Crystal record: B5P2As2Sb (R3m)

This crystal was derived from Ga5P2As2Sb (R3m; itself made from GaP by substitution) by replacing Ga by B.

r2SCAN: meta-GGA DFT (VASP), gave the structure
HSEsol: hybrid DFT (VASP), at the r2SCAN geometry
PBEsol: plane-wave DFT (VASP), relaxed for itself

Computing times, on virtual CPUs of a shared Intel Xeon server
Method | k-points | One run
r2SCAN (VASP) | 8×8×8 | 3.7 min on 1 CPU
PBEsol (VASP) | 8×8×8 | 1.9 min on 1 CPU
rSCAN (VASP) | 8×8×8 | 5.8 min on 1 CPU
HSEsol (VASP) | 5×5×5 | 6.3 min on 16 CPUs
One run is the wall time to compute the 10-atom cell from scratch, at fixed geometry with those k-points, plus any analysis of its bands, orbitals and charges, which differs between methods.

Spin-orbit coupling is left out of the properties listed below, though the crystal holds Sb. The formation energy's elemental references include orthorhombic P.

Band gap (eV): r2SCAN gives 0.58, HSEsol gives 0.99, PBEsol gives 0.31
Formation energy (eV/atom): r2SCAN gives −0.081, PBEsol gives −0.023
Volume per atom (Å³): r2SCAN gives 13.72, PBEsol gives 13.61
Harmonic-mean electron mass (m_e): r2SCAN gives 0.301, PBEsol gives 0.306
Harmonic-mean hole mass (m_e): r2SCAN gives 0.30, PBEsol gives 0.31

In r2SCAN the gap is indirect; the valence edge is mainly B p and Sb p.

At 0 K, the machine-learned potential PET-OMAD-S finds no imaginary vibration in a supercell of 40 atoms.

{"space_group": "R3m (No. 160, hexagonal axes)", "abc_angstrom": [3.383, 3.383, 41.54], "angles": [90, 90, 120], "sites": [["P", "3a", 0, 0, 0.5528], ["P", "3a", 0, 0, 0.7483], ["B", "3a", 0, 0, 0.9999], ["B", "3a", 0, 0, 0.5998], ["B", "3a", 0, 0, 0.2048], ["B", "3a", 0, 0, 0.7946], ["B", "3a", 0, 0, 0.4001], ["As", "3a", 0, 0, 0.9501], ["As", "3a", 0, 0, 0.3499], ["Sb", "3a", 0, 0, 0.1496]]}